Triclinic Li4Fe5Sb3O16 from first principles

The starting structure is Materials Project mp-768602.

Method
VASP relaxed the atoms and the lattice in PBE+U, with PBE PAW potentials (Li_sv, O, Fe_pv, Sb), a 520 eV cutoff, Gaussian smearing of 0.05 eV, U = 5.3 eV on Fe d and 4×4×2 k-points along the computed cell's own vectors. r2SCAN was run once at that geometry, with no U, from the same starting spins. The spins are collinear and spin–orbit coupling is left out, so no moment has an orbital part. An atom's moment is the part within a sphere round it, so the atoms' moments needn't add up to the cell's. In a test, such moments on V to Ni lay typically 0.2 to 0.4 μB from measured ordered moments. In a test, a search of spin orders like the one below ended with antiparallel spins for three in four known antiferromagnets, and with parallel ones for seven in eight ferromagnets.

Computing times, on virtual CPUs of a shared server
Method | k-points | Work | Runs | Total CPU time
PBE+U (VASP) | 4×4×2 | 1 cell of 28 atoms, relaxed | 8 | 11 h
r2SCAN (VASP) | 4×4×2 | 1 cell of 28 atoms, fixed geometry | 1 | 2.1 h
A total includes any relaxation, mostly from another method's geometry, and further runs for band edges, spin states, other properties or references, whose cells and meshes can differ.

The relaxed crystal lies within 0.1 Å of the higher symmetry Cm. In a test of crystals so near a higher symmetry, about one in twenty had stopped over 1 meV per atom short of its minimum. The PBE+U formation energy is against the pure elements, each relaxed by the same method but with no U on Fe. It includes the fitted corrections of Wang et al. (2021) that the Materials Project uses: −0.687 eV for each O and −2.256 eV for each Fe. In a test on known compounds, such values lay typically 0.05 eV per atom from measured enthalpies, and over 0.18 in one case of ten. It doesn't show whether the crystal is stable against other compounds.

Structure
The crystal is triclinic (P1). Its 28-atom cell in extended XYZ format, in Å:
28
Lattice="5.326 -3.0641 0.0064 5.3186 3.0512 0.0099 -0.115 0.0058 9.8143" pbc="T T T"
Li 6.936 -0.002 8.636
Li 10.414 -0.02 9.746
Li 10.489 0 4.948
Li 3.403 -0.004 3.922
O 6.141 -1.603 5.87
O 5.438 -0.021 3.335
O 7.01 -0.007 1.02
O 0.074 -0.004 3.168
O -0.071 0.009 7.923
O 6.135 1.59 5.875
O 7.774 -1.387 3.369
O 7.748 1.381 3.392
O 1.709 0 1.05
O 8.829 -0.026 5.872
O 2.621 -1.376 8.151
O 2.616 1.385 8.154
O 3.432 -0.003 5.893
O 4.582 -1.6 1.034
O 5.024 0.012 8.132
O 4.584 1.569 1.033
Fe 7.145 0.012 4.934
Fe 8.857 -0.012 2.145
Fe 3.586 0 9.681
Fe 4.343 -1.469 7.031
Fe 4.331 1.495 7.009
Sb 6.215 -1.52 2.146
Sb 6.205 1.497 2.15
Sb 1.73 0.008 6.998

Spin moments in μB, in the same order of atoms:
PBE+U: 0.00 0.00 0.00 0.00 0.13 0.04 −0.02 −0.02 0.02 0.02 0.04 0.04 0.02 0.14 0.10 −0.06 0.00 −0.01 0.05 −0.01 4.30 −3.73 3.76 4.29 −4.26 0.00 0.01 0.00
r2SCAN: 0.00 0.00 0.00 0.00 0.16 0.04 −0.04 −0.04 0.01 0.02 0.01 0.02 0.03 0.19 0.14 −0.05 0.00 −0.02 0.10 −0.01 4.09 −3.71 3.80 4.08 −4.05 −0.01 0.02 −0.01

Results
Property | Method and value
Net spin moment of the 28-atom cell | PBE+U gives 5.00 μB, r2SCAN gives 4.93 μB
Formation energy | PBE+U gives −1.916 eV/atom
Volume | PBE+U gives 11.41 Å³ per atom

In PBE+U the state given has antiparallel spins that don't cancel, and a gap at the computed k-points. Its spins started with sizes of 5 μB on Fe. The crystal was first relaxed from a start with parallel spins, and two other patterns of signs were then tried at that geometry. The lower lay 25 meV per atom of Fe below the first state, so it was relaxed in its turn and is the one given. The first had parallel spins, with a net moment of 23.00 μB for this cell. An order that wasn't tried may lie lower. The relaxation kept the symmetry of the atoms and their starting spins. Any distortions of under 0.02 Å were then averaged out. The crystal started in the space group Cm and ended in P1. That change may belong to this one state at 0 K, and need not be seen in a sample.